Crystal record: Mg10Al3Cd (Cm)

This crystal was built from Mg5In2 (C2/m) by replacing 75% of the In by Al in an ordered pattern, then replacing In by Cd.

Structure relaxed by PBE in the program VASP. Relaxed separately: the machine-learned potential PET-MAD-S 1.6.

Computing times, on virtual CPUs of a shared server
Method | k-points | One run
PBE (VASP) | 6×6×5 | 3 min on 2 CPUs
PET-MAD-S 1.6 | n/a | under 1 s on 1 CPU
One run is the wall time to compute the 14-atom cell from scratch, at fixed geometry with those k-points, plus any analysis of its bands, orbitals and charges, which differs between methods.

The density of states is a broadened average over interpolated bands, and can be 20% or more from the value at the Fermi level itself.

Formation energy (eV/atom): PBE gives −0.007, PET-MAD-S 1.6 gives −0.009
Volume per atom (Å³): PBE gives 21.74, PET-MAD-S 1.6 gives 21.36
Bulk modulus (GPa): PET-MAD-S 1.6 gives 45
Density of states within 0.4 eV of E_F (states/eV per atom): PBE gives 0.40

It has no band gap in PBE, and the states at the Fermi level are mainly Mg p, Mg s and Al p.

At 0 K, PET-MAD-S 1.6 finds no imaginary vibration at the zone centre.

Monoclinic, Cm (No. 8), with a = 15.536 Å, b = 6.136 Å, c = 7.202 Å, β = 117.5°
Mg 2a (0.5872, 0, 0.927), 2a (0.4126, 0, 0.073), 2a (0.9133, 0, 0.753), 2a (0.0852, 0, 0.248), 4b (0.4994, 0.249, 0.498), 4b (0.2676, 0.251, 0.275), 4b (0.2335, 0.251, 0.726)
Al 2a (0.6208, 0, 0.354), 2a (0.3798, 0, 0.647), 2a (0.8748, 0, 0.109)
Cd 2a (0.1252, 0, 0.892)